Crystal record: Ir2Cu2S3O3 (Cm)

This crystal was derived from CoCuO3 (C2/m) by replacing Co by Ir, then replacing 50% of the O by S in an ordered pattern.

Structure relaxed by r2SCAN in the program VASP. Relaxed separately: PBEsol (VASP) and the machine-learned potential SevenNet-l3i5.

Computing times, on virtual CPUs of a shared Intel Xeon server
Method | k-points | One run
r2SCAN (VASP) | 8×8×7 | not given
r2SCAN (GPAW) | 8×8×7 | 17 min on 8 CPUs
PBEsol (VASP) | 8×8×7 | not given
SevenNet-l3i5 | n/a | under 1 s on 1 CPU
PBEsol+DMFT (w2dynamics) | 8×8×6 | not given
One run is the wall time to compute the 10-atom cell from scratch, at fixed geometry with those k-points, plus any analysis of its bands, orbitals and charges, which differs between methods. DMFT's k-points and times are for primitive cells, which can have fewer atoms, and one run covers its bands and all the iterations of its loop.

The formation energy's elemental references include the S8 molecule.

{"space_group": "Cm (No. 8)", "abc_angstrom": [5.613, 9.668, 6.135], "angles": [90, 116.45, 90], "sites": [["O", "2a", 0.2771, 0, 0.8422], ["S", "2a", 0.79, 0, 0.282], ["S", "4b", 0.1849, 0.3208, 0.7583], ["O", "4b", 0.2583, 0.1835, 0.1999], ["Ir", "4b", 0.494, 0.1664, 0.0155], ["Cu", "2a", 0.1702, 0, 0.2438], ["Cu", "2a", 0.8883, 0, 0.6846]]}

Ir has 3 O at 2.01 to 2.10 and 3 S at 2.27 to 2.37 Å.

Formation energy (eV/atom): r2SCAN gives −0.460, PBEsol gives −0.414, SevenNet-l3i5 gives −0.318
Volume per atom (Å³): r2SCAN gives 14.90, PBEsol gives 14.56, SevenNet-l3i5 gives 15.29
Bulk modulus (GPa): SevenNet-l3i5 gives 73

It has no band gap in r2SCAN. Dynamical mean-field theory (PBEsol+DMFT in w2dynamics; U = 9.4 eV and J = 0.98 eV on Cu d; a static U of 8 eV on O p and 3 eV on S p) describes the paramagnet at 600 K. Such results depend on U and J, and some true Mott insulators stay metals. The paramagnet is a semimetal, or has a gap too narrow to survive at this temperature. It has no large unscreened d moment.

At 0 K, SevenNet-l3i5 finds no imaginary vibration in a supercell of 80 atoms.